Relaxed structures: In2Al2AsSb3

Films of In2Al2AsSb3 with (010) faces were cut to different thicknesses. Each has the bulk's composition, and bare surfaces. Indices refer to the conventional cell of the ordered crystal (Cm). The in-plane lattice was held at the bulk's, and all atoms relaxed.

The (010) surface of In2Al2AsSb3 (P1), 4.4 Å film, relaxed in HSE06:
16
Lattice="7.6385 0.0036 0 -2.5834 14.428 0 0 0 15.1991" pbc="T T F"
Sb 1.533 0.974 6.054
Sb 3.92 8.325 6.229
Sb 1.534 11.943 6.219
As 6.461 4.571 6.363
In 1.029 3.469 7.271
Al 3.638 10.736 7.322
Al 1.066 14.347 7.251
In 6.116 6.966 7.375
In 4.824 14.18 7.824
Al 4.93 3.522 7.877
Al 2.358 7.133 7.949
In -0.262 10.683 7.928
As 5.169 11.785 8.836
Sb 5.211 1.111 8.97
Sb 2.825 4.729 8.981
Sb 0.241 8.188 9.145

The (010) surface of In2Al2AsSb3 (P1), 4.4 Å film, relaxed in PBEsol:
16
Lattice="7.6079 -0.0004 0 -2.5805 14.3801 0 0 0 15.1991" pbc="T T F"
Sb 1.528 0.966 6.061
Sb 3.913 8.309 6.203
Sb 1.526 11.909 6.222
As 6.44 4.555 6.335
In 1.015 3.45 7.285
Al 3.615 10.693 7.347
Al 1.05 14.297 7.289
In 6.076 6.931 7.379
In 4.786 14.121 7.821
Al 4.906 3.503 7.853
Al 2.34 7.107 7.911
In -0.276 10.64 7.915
As 5.15 11.745 8.865
Sb 5.203 1.119 8.996
Sb 2.816 4.718 8.977
Sb 0.238 8.156 9.138

The (010) surface of In2Al2AsSb3 (P1), 4.4 Å film, relaxed in r2SCAN:
16
Lattice="7.6475 0.0077 0 -2.5787 14.4395 0 0 0 15.1991" pbc="T T F"
Sb 1.537 0.976 6.054
Sb 3.929 8.336 6.23
Sb 1.543 11.956 6.219
As 6.472 4.578 6.374
In 1.03 3.468 7.28
Al 3.649 10.749 7.321
Al 1.075 14.36 7.253
In 6.125 6.976 7.379
In 4.835 14.195 7.82
Al 4.938 3.529 7.879
Al 2.364 7.14 7.946
In -0.259 10.688 7.92
As 5.182 11.798 8.826
Sb 5.218 1.117 8.969
Sb 2.833 4.736 8.981
Sb 0.248 8.196 9.145

The (010) surface of In2Al2AsSb3 (P1), 6.6 Å film, relaxed in HSE06:
24
Lattice="7.6385 0.0036 0 -2.5834 14.428 0 0 0 17.3944" pbc="T T F"
Sb 1.284 0.772 6.129
Sb 3.696 8.225 6.245
Sb 1.363 11.798 6.188
As 6.227 4.387 6.43
In 1.01 3.472 6.893
In 6.124 6.966 6.879
Al 1.055 14.314 6.931
Al 3.662 10.758 7.036
In 0.209 0.026 8.697
Sb 5.197 1.11 8.697
Al 5.357 3.828 8.697
Sb 2.806 4.749 8.697
Al 2.817 7.461 8.697
Sb 0.248 8.199 8.697
In 0.172 11.037 8.698
As 5.18 11.761 8.698
Al 3.662 10.758 10.359
In 1.01 3.472 10.502
In 6.124 6.966 10.516
Al 1.055 14.314 10.464
As 6.227 4.387 10.965
Sb 3.696 8.225 11.15
Sb 1.363 11.799 11.207
Sb 1.285 0.772 11.266

The (010) surface of In2Al2AsSb3 (P1), 6.6 Å film, relaxed in PBEsol:
24
Lattice="7.6079 -0.0004 0 -2.5805 14.3801 0 0 0 17.3944" pbc="T T F"
Sb 1.265 0.762 6.128
Sb 3.673 8.193 6.233
Sb 1.342 11.745 6.185
As 6.189 4.363 6.418
In 0.993 3.452 6.918
In 6.09 6.935 6.903
Al 1.032 14.256 6.955
Al 3.637 10.716 7.058
In 0.225 0.035 8.697
Sb 5.187 1.113 8.697
Al 5.353 3.828 8.696
Sb 2.801 4.742 8.696
Al 2.834 7.457 8.696
Sb 0.256 8.179 8.699
In 0.188 11.015 8.701
As 5.172 11.726 8.699
Al 3.636 10.717 10.339
Al 1.033 14.256 10.439
In 0.993 3.453 10.474
In 6.089 6.934 10.493
As 6.189 4.362 10.975
Sb 3.672 8.193 11.161
Sb 1.343 11.747 11.215
Sb 1.265 0.762 11.265

The (010) surface of In2Al2AsSb3 (P1), 6.6 Å film, relaxed in r2SCAN:
24
Lattice="7.6475 0.0077 0 -2.5787 14.4395 0 0 0 17.3944" pbc="T T F"
Sb 1.279 0.77 6.124
Sb 3.711 8.238 6.239
Sb 1.375 11.808 6.184
As 6.235 4.394 6.432
In 1.007 3.472 6.895
In 6.139 6.974 6.878
Al 1.059 14.325 6.922
Al 3.679 10.773 7.032
In 0.202 0.027 8.697
Sb 5.191 1.112 8.696
Al 5.366 3.833 8.697
Sb 2.813 4.757 8.697
Al 2.833 7.473 8.697
Sb 0.259 8.209 8.698
In 0.181 11.052 8.698
As 5.19 11.772 8.698
Al 3.679 10.773 10.365
In 1.007 3.472 10.499
In 6.139 6.974 10.517
Al 1.06 14.327 10.473
As 6.235 4.393 10.962
Sb 3.711 8.238 11.156
Sb 1.375 11.81 11.213
Sb 1.279 0.77 11.27

The (010) surface of In2Al2AsSb3 (P1), 8.8 Å film, relaxed in HSE06:
32
Lattice="7.6385 0.0036 0 -2.5834 14.428 0 0 0 19.5898" pbc="T T F"
Sb 1.304 0.77 6.04
Sb 3.706 8.242 6.184
Sb 1.375 11.812 6.192
As 6.219 4.371 6.451
In 0.967 3.408 6.988
In 6.048 6.926 7.014
Al 0.994 14.291 7.04
Al 3.592 10.702 7.183
Al 2.707 7.379 8.511
In -2.476 14.379 8.489
Al 5.287 3.757 8.638
In 0.043 10.975 8.564
Sb 2.756 4.705 8.708
Sb 5.144 1.064 8.802
Sb 0.175 8.151 8.778
As 5.104 11.721 8.813
Sb 1.467 0.937 10.813
As 6.396 4.507 10.777
Sb 3.852 8.278 10.788
Sb 1.464 11.919 10.882
In 1.334 3.761 11.027
Al 3.995 10.971 10.952
Al 3.998 0.165 11.079
In -1.184 7.165 11.102
Al 4.884 3.488 12.407
Al 2.286 7.077 12.55
In -0.324 10.622 12.602
In 4.757 14.14 12.576
As 4.927 11.585 13.14
Sb 4.997 1.028 13.406
Sb 2.667 4.598 13.398
Sb 0.012 7.984 13.55

The (010) surface of In2Al2AsSb3 (P1), 8.8 Å film, relaxed in PBEsol:
32
Lattice="7.6079 -0.0004 0 -2.5805 14.3801 0 0 0 19.5898" pbc="T T F"
Sb 1.29 0.759 6.043
Sb 3.692 8.218 6.158
Sb 1.352 11.76 6.201
As 6.188 4.352 6.439
In 0.951 3.383 7.017
In 6.009 6.896 7.046
Al 0.965 14.228 7.083
Al 3.56 10.651 7.215
Al 2.709 7.366 8.489
In -2.469 14.333 8.491
Al 5.277 3.75 8.635
In 0.042 10.945 8.58
Sb 2.751 4.696 8.706
Sb 5.129 1.064 8.822
Sb 0.179 8.127 8.79
As 5.084 11.683 8.825
Sb 1.47 0.937 10.801
As 6.375 4.493 10.766
Sb 3.838 8.254 10.768
Sb 1.461 11.886 10.884
In 1.332 3.755 11.01
Al 3.987 10.94 10.955
Al 3.999 0.176 11.102
In -1.179 7.143 11.099
Al 4.85 3.462 12.376
Al 2.255 7.038 12.507
In 4.719 14.086 12.544
In -0.339 10.573 12.573
As 4.898 11.542 13.151
Sb 4.982 1.028 13.432
Sb 2.642 4.57 13.389
Sb 0 7.949 13.548

The (010) surface of In2Al2AsSb3 (P1), 8.8 Å film, relaxed in r2SCAN:
32
Lattice="7.6475 0.0077 0 -2.5787 14.4395 0 0 0 19.5898" pbc="T T F"
Sb 1.301 0.766 6.034
Sb 3.715 8.254 6.182
Sb 1.383 11.82 6.189
As 6.227 4.376 6.457
In 0.966 3.406 6.986
In 6.059 6.934 7.011
Al 1.004 14.304 7.025
Al 3.61 10.719 7.171
Al 2.717 7.39 8.514
In -2.47 14.39 8.492
Al 5.297 3.763 8.643
In 0.049 10.99 8.57
Sb 2.763 4.713 8.699
Sb 5.147 1.067 8.79
Sb 0.181 8.16 8.772
As 5.113 11.732 8.808
Sb 1.471 0.94 10.818
As 6.402 4.513 10.782
Sb 3.858 8.287 10.8
Al 4.008 10.983 10.948
Sb 1.474 11.933 10.892
In 1.338 3.77 11.021
Al 4.006 0.171 11.077
In -1.181 7.17 11.098
Al 4.9 3.499 12.419
Al 2.293 7.084 12.566
In -0.323 10.626 12.605
In 4.77 14.154 12.579
As 4.938 11.596 13.133
Sb 5.005 1.035 13.409
Sb 2.672 4.6 13.401
Sb 0.012 7.985 13.556

The (010) surface of In2Al2AsSb3 (P1), 11.0 Å film, relaxed in HSE06:
40
Lattice="7.6385 0.0036 0 -2.5834 14.428 0 0 0 21.7851" pbc="T T F"
Sb 1.253 0.739 6.066
Sb 3.657 8.22 6.237
Sb 1.358 11.792 6.179
As 6.174 4.32 6.521
In 0.943 3.384 6.979
In 6.014 6.888 6.957
Al 0.974 14.277 6.988
Al 3.575 10.698 7.179
In -2.491 14.372 8.55
Al 2.696 7.38 8.596
Sb 0.165 8.145 8.647
In 0.038 10.962 8.568
Sb 5.129 1.059 8.72
Al 5.262 3.743 8.737
Sb 2.746 4.703 8.667
As 5.103 11.714 8.799
Al 3.933 0.09 10.893
Sb 1.393 0.89 10.893
In 1.271 3.734 10.893
As 6.33 4.474 10.893
In -1.219 7.147 10.893
Sb 3.813 8.257 10.893
Al 3.978 10.95 10.893
Sb 1.422 11.856 10.893
Al 5.262 3.743 13.049
As 5.103 11.714 12.986
Sb 5.129 1.059 13.066
Sb 2.746 4.703 13.119
Sb 0.165 8.145 13.138
Al 2.696 7.38 13.189
In 0.038 10.962 13.217
In -2.491 14.372 13.236
Al 3.575 10.698 14.606
In 0.943 3.384 14.807
In 6.014 6.888 14.829
Al 0.974 14.277 14.798
As 6.174 4.32 15.264
Sb 3.657 8.22 15.549
Sb 1.358 11.792 15.606
Sb 1.253 0.739 15.719

The (010) surface of In2Al2AsSb3 (P1), 11.0 Å film, relaxed in PBEsol:
40
Lattice="7.6079 -0.0004 0 -2.5805 14.3801 0 0 0 21.7851" pbc="T T F"
Sb 1.236 0.731 6.072
Sb 3.63 8.189 6.23
Sb 1.337 11.737 6.181
As 6.139 4.292 6.522
In 0.927 3.36 7.019
In 5.967 6.85 6.993
Al 0.946 14.213 7.018
Al 3.542 10.65 7.211
Al 2.694 7.368 8.598
In 0.04 10.93 8.576
In -2.48 14.332 8.557
Sb 5.115 1.058 8.723
Al 5.25 3.735 8.746
Sb 2.741 4.694 8.672
Sb 0.162 8.122 8.651
As 5.087 11.68 8.804
Al 3.927 0.09 10.893
Sb 1.392 0.891 10.893
In 1.269 3.726 10.893
As 6.31 4.46 10.893
In -1.216 7.124 10.893
Sb 3.799 8.236 10.893
Al 3.971 10.921 10.893
Sb 1.417 11.812 10.893
Al 5.25 3.735 13.04
As 5.087 11.68 12.982
Sb 5.115 1.058 13.063
Sb 2.741 4.694 13.113
Sb 0.162 8.122 13.134
Al 2.694 7.368 13.188
In 0.04 10.93 13.21
In -2.48 14.332 13.229
Al 3.542 10.65 14.574
In 0.927 3.36 14.766
In 5.967 6.85 14.793
Al 0.946 14.213 14.767
As 6.139 4.292 15.264
Sb 3.63 8.189 15.556
Sb 1.337 11.737 15.604
Sb 1.236 0.731 15.713

The (010) surface of In2Al2AsSb3 (P1), 11.0 Å film, relaxed in r2SCAN:
40
Lattice="7.6475 0.0077 0 -2.5787 14.4395 0 0 0 21.7851" pbc="T T F"
Sb 1.25 0.736 6.06
Sb 3.67 8.232 6.229
Sb 1.369 11.801 6.173
As 6.183 4.325 6.526
In 0.942 3.382 6.981
In 6.025 6.894 6.955
Al 0.98 14.288 6.976
Al 3.592 10.713 7.169
In -2.49 14.384 8.549
Al 2.708 7.392 8.593
Sb 0.173 8.153 8.643
In 0.044 10.974 8.568
Sb 5.128 1.062 8.713
Al 5.271 3.749 8.739
Sb 2.753 4.711 8.662
As 5.112 11.725 8.796
Al 3.936 0.094 10.893
Sb 1.393 0.893 10.893
In 1.272 3.742 10.893
As 6.337 4.48 10.893
In -1.213 7.15 10.893
Sb 3.826 8.269 10.893
Al 3.994 10.965 10.893
Sb 1.433 11.869 10.893
Al 5.271 3.749 13.047
As 5.112 11.725 12.99
Sb 5.128 1.062 13.073
Sb 2.753 4.711 13.123
Sb 0.173 8.153 13.143
Al 2.708 7.392 13.192
In 0.044 10.974 13.218
In -2.49 14.384 13.236
Al 3.592 10.713 14.616
In 0.942 3.382 14.805
In 6.025 6.894 14.831
Al 0.98 14.288 14.809
As 6.183 4.325 15.259
Sb 3.67 8.232 15.556
Sb 1.369 11.801 15.612
Sb 1.25 0.736 15.725
